Crystal record: In7N2P5 (Cm)

The starting structure is that of InP (F-43m), with 2/7 of the P replaced by N in one ordered arrangement.

We optimised the atoms and lattice with plane-wave PBE in Quantum ESPRESSO, keeping the symmetry. For comparison we relaxed it with the machine-learned potential PET-OMAD-S.

Computing times, on virtual CPUs of a shared server
Method | k-points | One run
PBE (Quantum ESPRESSO) | 6×6×2 | 4.9 min on 8 CPUs
r2SCAN (VASP) | 6×6×2 | not given
PET-OMAD-S | n/a | under 1 s on 1 CPU
One run is the wall time to compute the 14-atom cell from scratch, at fixed geometry with those k-points, plus any analysis of its bands, orbitals and charges, which differs between methods.

The formation energy's elemental references include orthorhombic P.

The crystal is monoclinic, Cm (No. 8), with a = 13.302 Å, b = 4.034 Å, c = 12.011 Å, β = 95.0°. Its sites are N 2a (0.3326, 0, 0.5242), 2a (0.0354, 0, 0.4032); P 2a (0.6133, 0, 0.6528), 2a (0.7433, 0, 0.2778), 2a (0.4584, 0, 0.1226), 2a (0.1756, 0, 0.9645), 2a (0.8945, 0, 0.8086); In 2a (0.9921, 0, 0.0027), 2a (0.7102, 0, 0.8455), 2a (0.4236, 0, 0.6858), 2a (0.1644, 0, 0.5401), 2a (0.8767, 0, 0.4479), 2a (0.5566, 0, 0.3177), 2a (0.2733, 0, 0.1564).

Formation energy (eV/atom): PBE gives −0.061, PET-OMAD-S gives −0.065
Bulk modulus (GPa): PET-OMAD-S gives 77

At 0 K, PET-OMAD-S finds no imaginary vibration in a supercell of 56 atoms.